Computed properties of WSeO6 (Fm-3m)

This crystal was derived from WMoO6 (P4/nmm; itself made from WO3 by substitution) by replacing Mo by Se.

PBEsol: plane-wave DFT (our DFT code), gave the structure
HSE06: hybrid DFT (our DFT code), at the PBEsol geometry
MACE-MPA-0: machine-learned potential, relaxed for itself
mBJ: DFT with a model potential (VASP), at the PBEsol geometry

Computing times, on virtual CPUs of a shared Intel Xeon (Granite Rapids) server
Method | k-points | One run
PBEsol (our DFT code) | 6×6×4 | 95 s on 1 CPU
mBJ (VASP) | 6×6×4 | not given
HSE06 (our DFT code) | 4×4×2 | 1.7 min on 4 CPUs
MACE-MPA-0 | n/a | under 1 s on 1 CPU
One run is the wall time to compute the 16-atom cell from scratch, at fixed geometry with those k-points, plus any analysis of its bands, orbitals and charges, which differs between methods.

A machine-learned potential finds that this structure, once disturbed, distorts and gains at least 63 meV per atom. Spin-orbit coupling is left out of the properties listed below, though the crystal holds W.

Band gap (eV): PBEsol gives 0.62, HSE06 gives 2.20, mBJ gives 1.71
Formation energy (eV/atom): PBEsol gives −1.169
Volume per atom (Å³): PBEsol gives 12.11, MACE-MPA-0 gives 12.86
Bulk modulus (GPa): MACE-MPA-0 gives 176

In PBEsol the valence edge is mainly O p; the conduction edge is mainly Se s, W d and O p. Local-orbital LDA in the program SIESTA disagrees on the band gap, giving 0.00 eV.

At 0 K, PBEsol finds it unstable, with imaginary vibration at the zone centre (down to 146i cm⁻¹).

The crystal is cubic, Fm-3m (No. 225), with a = 7.291 Å. Its sites are O 24e (0, 0, 0.259); Se 4b (0, 0, 1/2); W 4a (0, 0, 0). W has 6 O at 1.88 Å; Se has 6 O at 1.76 Å.